Relaxed structures: Zr3Fe

Films of Zr3Fe with (110) faces were cut to different thicknesses. Each has the bulk's composition, and bare surfaces. The in-plane lattice was held at the bulk's, and all atoms relaxed.

The (110) surface of Zr3Fe (P4/mmm), 4.5 Å film, spin-polarized, relaxed in PBEsol:
8
Lattice="7.336 0 0 0 4.509 0 0 0 15.2562" pbc="T T F"
Zr 2.165 0 6.52
Zr 5.171 0 6.52
Zr 0 2.254 6.655
Fe 3.668 2.254 6.81
Fe 3.668 0 8.446
Zr 0 0 8.601
Zr 2.165 2.254 8.736
Zr 5.171 2.254 8.736

The (110) surface of Zr3Fe (P4/mmm), 6.8 Å film, spin-polarized, relaxed in PBEsol:
12
Lattice="7.336 0 0 0 4.509 0 0 0 17.5124" pbc="T T F"
Zr 2.197 0 6.536
Zr 5.139 0 6.536
Zr 0 2.254 6.6
Fe 3.668 2.254 6.738
Zr 0 0 8.756
Fe 3.668 0 8.756
Zr 2.09 2.254 8.756
Zr 5.246 2.254 8.756
Fe 3.668 2.254 10.774
Zr 0 2.254 10.912
Zr 2.197 0 10.977
Zr 5.139 0 10.977

The (110) surface of Zr3Fe (P4/mmm), 9.0 Å film, spin-polarized, relaxed in PBEsol:
16
Lattice="7.336 0 0 0 4.509 0 0 0 19.7686" pbc="T T F"
Zr 2.201 0 6.528
Zr 5.135 0 6.528
Zr 0 2.254 6.602
Fe 3.668 2.254 6.77
Fe 3.668 0 8.648
Zr 0 0 8.666
Zr 2.11 2.254 8.749
Zr 5.226 2.254 8.749
Zr 2.11 0 11.019
Zr 5.226 0 11.019
Zr 0 2.254 11.102
Fe 3.668 2.254 11.12
Fe 3.668 0 12.998
Zr 0 0 13.166
Zr 2.201 2.254 13.241
Zr 5.135 2.254 13.241
